Relaxed structures: Zr6CoGa2

In Zr6CoGa2, every Co atom was replaced by Ag or Pt. Each began in the structure of Zr6CoGa2, and the atoms and the lattice relaxed within its symmetry.

Zr6CoGa2 (P-62m), relaxed in PBE (VASP):
{"group": "P-62m", "cell": {"a": 7.843, "c": 3.363}, "sites": [["Co", "1b", 0, 0, 0.5], ["Ga", "2c", "1/3", "2/3", 0], ["Zr", "3f", 0, 0.2499, 0], ["Zr", "3g", 0, 0.5959, 0.5]]}

Zr6AgGa2 (P-62m), held on the lattice of Zr6CoGa2, relaxed in PBE (VASP):
{"group": "P-62m", "cell": {"a": 7.843, "c": 3.363}, "sites": [["Ag", "1b", 0, 0, 0.5], ["Ga", "2c", "1/3", "2/3", 0], ["Zr", "3f", 0, 0.2787, 0], ["Zr", "3g", 0, 0.5991, 0.5]]}
